Relaxed structures: RuPt14Pd

One point defect at a time was put into RuPt14Pd: Pt vacancy (site 1 of 5); Pt vacancy (site 2 of 5); Pd-on-Pt antisite (site 5 of 5). The perfect cell has 32 atoms. Its lattice was held, and the atoms relaxed.

RuPt14Pd (P4/mmm), relaxed in r2SCAN:
{"group": "P4/mmm", "cell": {"a": 5.546, "c": 7.875}, "sites": [["Pd", "1c", 0.5, 0.5, 0], ["Pt", "1b", 0, 0, 0.5], ["Pt", "1d", 0.5, 0.5, 0.5], ["Pt", "2e", 0, 0.5, 0.5], ["Pt", "2f", 0, 0.5, 0], ["Pt", "8r", 0.2476, 0.2476, 0.2458], ["Ru", "1a", 0, 0, 0]]}

RuPt14Pd (P4/mmm), relaxed in PBEsol:
{"group": "P4/mmm", "cell": {"a": 5.519, "c": 7.82}, "sites": [["Pd", "1c", 0.5, 0.5, 0], ["Pt", "1b", 0, 0, 0.5], ["Pt", "1d", 0.5, 0.5, 0.5], ["Pt", "2e", 0, 0.5, 0.5], ["Pt", "2f", 0, 0.5, 0], ["Pt", "8r", 0.2478, 0.2478, 0.2462], ["Ru", "1a", 0, 0, 0]]}

A neutral Pt vacancy (site 1 of 5) in RuPt14Pd (P4/mmm), 32-atom cell, relaxed in r2SCAN:
{"group": "I4/mmm", "cell": {"a": 7.844, "c": 15.749}, "sites": [["Pd", "4d", 0, 0.5, 0.25], ["Pt", "2b", 0, 0, 0.5], ["Pt", "4c", 0, 0.5, 0], ["Pt", "8f", 0.25, 0.25, 0.25], ["Pt", "8h", 0.243, 0.243, 0], ["Pt", "16n", 0, 0.2418, 0.1245], ["Pt", "16n", 0, 0.2489, 0.3745], ["Ru", "4e", 0, 0, 0.2503]]}

A neutral Pt vacancy (site 1 of 5) in RuPt14Pd (P4/mmm), 32-atom cell, relaxed in PBEsol:
{"group": "I4/mmm", "cell": {"a": 7.804, "c": 15.64}, "sites": [["Pd", "4d", 0, 0.5, 0.25], ["Pt", "2b", 0, 0, 0.5], ["Pt", "4c", 0, 0.5, 0], ["Pt", "8f", 0.25, 0.25, 0.25], ["Pt", "8h", 0.2438, 0.2438, 0], ["Pt", "16n", 0, 0.2423, 0.1244], ["Pt", "16n", 0, 0.2491, 0.3744], ["Ru", "4e", 0, 0, 0.25]]}

A neutral Pt vacancy (site 2 of 5) in RuPt14Pd (P4/mmm), 32-atom cell, relaxed in r2SCAN:
{"group": "I4/mmm", "cell": {"a": 7.844, "c": 15.749}, "sites": [["Pd", "4e", 0, 0, 0.2471], ["Pt", "2a", 0, 0, 0], ["Pt", "4c", 0, 0.5, 0], ["Pt", "8f", 0.25, 0.25, 0.25], ["Pt", "8h", 0.2434, 0.2434, 0.5], ["Pt", "16n", 0, 0.2457, 0.375], ["Pt", "16n", 0, 0.256, 0.1253], ["Ru", "4d", 0, 0.5, 0.25]]}

A neutral Pt vacancy (site 2 of 5) in RuPt14Pd (P4/mmm), 32-atom cell, relaxed in PBEsol:
{"group": "I4/mmm", "cell": {"a": 7.804, "c": 15.64}, "sites": [["Pd", "4e", 0, 0, 0.2482], ["Pt", "2a", 0, 0, 0], ["Pt", "4c", 0, 0.5, 0], ["Pt", "8f", 0.25, 0.25, 0.25], ["Pt", "8h", 0.2443, 0.2443, 0.5], ["Pt", "16n", 0, 0.2465, 0.3751], ["Pt", "16n", 0, 0.2551, 0.1256], ["Ru", "4d", 0, 0.5, 0.25]]}

A neutral Pd-on-Pt antisite (site 5 of 5) in RuPt14Pd (P4/mmm), 32-atom cell, relaxed in r2SCAN:
32
Lattice="-5.5465 5.5465 0 -5.5465 -5.5465 0 5.5465 0 7.8746" pbc="T T T"
Pt -5.547 -2.777 0
Pd -2.776 -2.776 0.003
Pt -8.323 -0.001 0
Pt -2.776 0 0.006
Pt -5.546 2.771 0.006
Pd -2.773 2.773 0.003
Pd -4.167 -4.167 1.937
Pt -6.921 -1.375 1.935
Pt -4.177 -1.373 1.935
Pt -1.374 -1.374 1.936
Pt -6.919 1.369 1.935
Pt -4.171 1.376 1.939
Pt -1.366 1.373 1.936
Pt -4.173 4.181 1.936
Pt -2.773 -5.546 3.936
Pt -5.546 -2.773 3.936
Pt -2.774 -2.774 3.935
Pt -5.549 -0.002 3.939
Pt -2.771 0.001 3.933
Pt 0.006 0.006 3.931
Pt -5.546 2.775 3.933
Pt -2.768 2.778 3.943
Pt -1.376 -4.171 5.939
Pt -4.171 -1.376 5.939
Pt -1.375 -1.375 5.933
Pt 1.372 -1.372 5.939
Pt -4.174 1.372 5.941
Pt -1.372 1.372 5.939
Pt 1.373 1.373 5.936
Pt -1.372 4.175 5.949
Ru -0.006 -0.006 7.872
Ru -0.004 5.542 7.865

A neutral Pd-on-Pt antisite (site 5 of 5) in RuPt14Pd (P4/mmm), 32-atom cell, relaxed in PBEsol:
32
Lattice="-5.5186 5.5186 0 -5.5186 -5.5186 0 5.5186 0 7.8199" pbc="T T T"
Pt -5.519 -2.763 0.001
Pd -2.762 -2.762 0.003
Pt -8.281 0 0.001
Pt -2.761 0 0.004
Pt -5.519 2.758 0.004
Pd -2.759 2.759 0.002
Pd -4.146 -4.146 1.927
Pt -6.887 -1.369 1.925
Pt -4.154 -1.367 1.925
Pt -1.368 -1.368 1.926
Pt -6.885 1.364 1.925
Pt -4.149 1.369 1.927
Pt -1.361 1.367 1.925
Pt -4.152 4.158 1.925
Pt -2.759 -5.518 3.909
Pt -5.518 -2.759 3.909
Pt -2.76 -2.76 3.907
Pt 0 -2.757 3.907
Pt -5.52 -0.002 3.911
Pt -2.757 0 3.907
Pt 0.004 0.004 3.905
Pt -2.755 2.763 3.914
Pt -1.369 -4.15 5.894
Pt -4.15 -1.369 5.894
Pt -1.369 -1.369 5.891
Pt 1.366 -1.367 5.895
Pt -4.152 1.367 5.897
Pt -1.367 1.366 5.895
Pt 1.367 1.367 5.892
Pt -1.366 4.152 5.902
Ru -0.004 -0.004 7.818
Ru -0.004 5.515 7.813
